Relaxed structures: Ru5Pt

Biaxial strain was applied to Ru5Pt in the (001) plane. Positive strain is tensile. Indices refer to the conventional cell of the ordered crystal (Pmmn). On the hexagonal axes of the simpler crystal in which Ru and Pt aren't told apart, (001) is of the type {10-10}. The atoms and the rest of the lattice relaxed, so that the only stress is the imposed one.

Ru5Pt (Pmmn), -0.75% biaxial strain in the (001) plane, relaxed in r2SCAN (VASP):
{"group": "Pmmn", "origin": 2, "cell": {"a": 2.704, "b": 12.833, "c": 4.737}, "sites": [["Pt", "2a", 0.25, 0.25, 0.4157], ["Ru", "2b", 0.25, 0.75, 0.0845], ["Ru", "4e", 0.25, 0.0811, 0.0819], ["Ru", "4e", 0.25, 0.5796, 0.4153]]}

Ru5Pt (Pmmn), -0.75% biaxial strain in the (001) plane, relaxed in PBEsol (VASP):
{"group": "Pmmn", "origin": 2, "cell": {"a": 2.687, "b": 12.763, "c": 4.706}, "sites": [["Pt", "2a", 0.25, 0.25, 0.4158], ["Ru", "2b", 0.25, 0.75, 0.0843], ["Ru", "4e", 0.25, 0.0812, 0.0819], ["Ru", "4e", 0.25, 0.5799, 0.4153]]}

Ru5Pt (Pmmn), +0.75% biaxial strain in the (001) plane, relaxed in r2SCAN (VASP):
{"group": "Pmmn", "origin": 2, "cell": {"a": 2.745, "b": 13.027, "c": 4.688}, "sites": [["Pt", "2a", 0.25, 0.25, 0.4162], ["Ru", "2b", 0.25, 0.75, 0.0841], ["Ru", "4e", 0.25, 0.0808, 0.0811], ["Ru", "4e", 0.25, 0.5794, 0.417]]}

Ru5Pt (Pmmn), +0.75% biaxial strain in the (001) plane, relaxed in PBEsol (VASP):
{"group": "Pmmn", "origin": 2, "cell": {"a": 2.728, "b": 12.956, "c": 4.659}, "sites": [["Pt", "2a", 0.25, 0.25, 0.4164], ["Ru", "2b", 0.25, 0.75, 0.0837], ["Ru", "4e", 0.25, 0.081, 0.0811], ["Ru", "4e", 0.25, 0.5796, 0.4168]]}

Ru5Pt (Pmmn), +1.5% biaxial strain in the (001) plane, relaxed in r2SCAN (VASP):
{"group": "Pmmn", "origin": 2, "cell": {"a": 2.765, "b": 13.124, "c": 4.665}, "sites": [["Pt", "2a", 0.25, 0.25, 0.4162], ["Ru", "2b", 0.25, 0.75, 0.084], ["Ru", "4e", 0.25, 0.0806, 0.0807], ["Ru", "4e", 0.25, 0.5792, 0.4178]]}

Ru5Pt (Pmmn), +1.5% biaxial strain in the (001) plane, relaxed in PBEsol (VASP):
{"group": "Pmmn", "origin": 2, "cell": {"a": 2.748, "b": 13.053, "c": 4.637}, "sites": [["Pt", "2a", 0.25, 0.25, 0.4165], ["Ru", "2b", 0.25, 0.75, 0.0836], ["Ru", "4e", 0.25, 0.0808, 0.0808], ["Ru", "4e", 0.25, 0.5794, 0.4176]]}

Ru5Pt (Pmmn), +1.5% biaxial strain in the (001) plane, other dimensions held, relaxed in r2SCAN (VASP):
{"group": "Pmmn", "origin": 2, "cell": {"a": 2.765, "b": 13.124, "c": 4.712}, "sites": [["Pt", "2a", 0.25, 0.25, 0.416], ["Ru", "2b", 0.25, 0.75, 0.0842], ["Ru", "4e", 0.25, 0.0806, 0.0811], ["Ru", "4e", 0.25, 0.5791, 0.4172]]}

Ru5Pt (Pmmn), +1.5% biaxial strain in the (001) plane, other dimensions held, relaxed in PBEsol (VASP):
{"group": "Pmmn", "origin": 2, "cell": {"a": 2.748, "b": 13.053, "c": 4.682}, "sites": [["Pt", "2a", 0.25, 0.25, 0.4163], ["Ru", "2b", 0.25, 0.75, 0.0838], ["Ru", "4e", 0.25, 0.0808, 0.0811], ["Ru", "4e", 0.25, 0.5794, 0.417]]}
